Relaxed structures: Hg2Zn3S2Te3

In Hg2Zn3S2Te3, one Zn atom in 9 (site 1 of 3) was replaced by Al, Cu or Ga. All runs used one cell of 30 atoms, in which the atoms and the lattice relaxed.

Hg2Zn3S2Te3 (Cm), relaxed in PBEsol (VASP):
{"group": "Cm", "cell": {"a": 7.316, "b": 4.224, "c": 17.606, "beta": 97.99}, "sites": [["Hg", "2a", 0.1935, 0.5, 0.0809], ["Hg", "2a", 0.2966, 0, 0.8906], ["S", "2a", 0.1459, 0.5, 0.938], ["S", "2a", 0.248, 0, 0.7435], ["Te", "2a", 0.0516, 0, 0.1549], ["Te", "2a", 0.3534, 0.5, 0.5602], ["Te", "2a", 0.4525, 0, 0.3574], ["Zn", "2a", 0.0027, 0.5, 0.508], ["Zn", "2a", 0.1017, 0, 0.305], ["Zn", "2a", 0.4041, 0.5, 0.7115]]}

Al substituting for Zn (site 1 of 3) in Hg2Zn3S2Te3 (Cm), 1 in 9, spin-polarized, relaxed in PBEsol (VASP):
30
Lattice="6.3536 -3.6683 0.0016 6.3525 3.6663 0.0008 -2.1145 1.2208 17.5394" pbc="T T T"
Hg 4.202 -2.426 1.366
Hg 2.155 1.24 1.363
Hg 6.356 1.179 1.364
Te 0.002 -0.001 2.714
Te 4.237 -0.001 2.697
Te 8.472 -0.003 2.697
Al 0.002 -0.001 5.296
Zn 4.237 -0.002 5.271
Zn 8.472 -0.002 5.272
Te 2.125 -1.227 6.296
Te 6.355 -1.218 6.297
Te 4.231 2.441 6.296
Zn 2.107 -1.216 8.977
Zn 6.353 -1.237 8.979
Zn 4.247 2.452 8.978
Te 4.228 -2.441 9.848
Te 2.126 1.227 9.843
Te 6.353 1.212 9.844
Zn 4.233 -2.444 12.549
Zn 2.119 1.223 12.543
Zn 6.353 1.22 12.544
S 0.001 0 13.018
S 4.235 0.001 13.026
S 8.469 -0.002 13.027
Hg 0.025 -0.015 15.615
Hg 4.241 0.018 15.623
Hg 8.457 -0.015 15.624
S 2.138 -1.234 16.437
S 6.341 -1.237 16.437
S 4.24 2.461 16.436

Cu substituting for Zn (site 1 of 3) in Hg2Zn3S2Te3 (Cm), 1 in 9, spin-polarized, relaxed in PBEsol (VASP):
30
Lattice="6.286 -3.6292 -0.001 6.2924 3.6403 -0.0005 -2.0973 1.2109 17.4533" pbc="T T T"
Hg 4.236 -2.446 1.418
Hg 2.043 1.185 1.419
Hg 6.287 1.279 1.418
Te 4.193 0.004 2.728
Te 8.385 0.007 2.728
Te -0.001 0 2.839
Cu -0.002 0.001 5.356
Zn 4.192 0.003 5.374
Zn 8.386 0.008 5.374
Te 6.291 -1.268 6.216
Te 2.044 -1.18 6.216
Te 4.25 2.455 6.216
Zn 2.095 -1.209 8.821
Zn 6.284 -1.197 8.821
Zn 4.185 2.426 8.821
Te 4.191 -2.419 9.764
Te 2.092 1.213 9.766
Te 6.287 1.222 9.765
Zn 4.19 -2.419 12.393
Zn 2.099 1.213 12.395
Zn 6.291 1.216 12.394
S 0 0 12.971
S 4.193 0.004 12.971
S 8.385 0.007 12.971
Hg -0.006 0.003 15.523
Hg 4.192 0 15.525
Hg 8.388 0.01 15.524
S 2.095 -1.209 16.381
S 6.29 -1.206 16.381
S 4.196 2.425 16.381

Ga substituting for Zn (site 1 of 3) in Hg2Zn3S2Te3 (Cm), 1 in 9, relaxed in PBEsol (VASP):
30
Lattice="6.357 -3.6702 0.0013 6.3559 3.6683 0.0007 -2.1163 1.2219 17.4899" pbc="T T T"
Hg 4.214 -2.433 1.374
Hg 2.135 1.226 1.372
Hg 6.362 1.206 1.373
Te -0.006 0.003 2.678
Te 4.241 0.004 2.682
Te 8.473 -0.006 2.683
Ga 0.003 -0.002 5.322
Zn 4.237 -0.002 5.267
Zn 8.476 0 5.268
Te 2.167 -1.251 6.291
Te 6.357 -1.172 6.287
Te 4.193 2.419 6.286
Zn 2.122 -1.225 8.945
Zn 6.358 -1.227 8.939
Zn 4.24 2.445 8.939
Te 4.242 -2.449 9.825
Te 2.12 1.223 9.821
Te 6.357 1.221 9.822
Zn 4.238 -2.447 12.494
Zn 2.118 1.223 12.491
Zn 6.356 1.222 12.491
S -0.001 0 12.996
S 4.237 0 12.995
S 8.475 -0.001 12.996
Hg 0.01 -0.006 15.576
Hg 4.243 0 15.577
Hg 8.477 -0.006 15.578
S 2.126 -1.227 16.375
S 6.358 -1.228 16.376
S 4.242 2.446 16.375
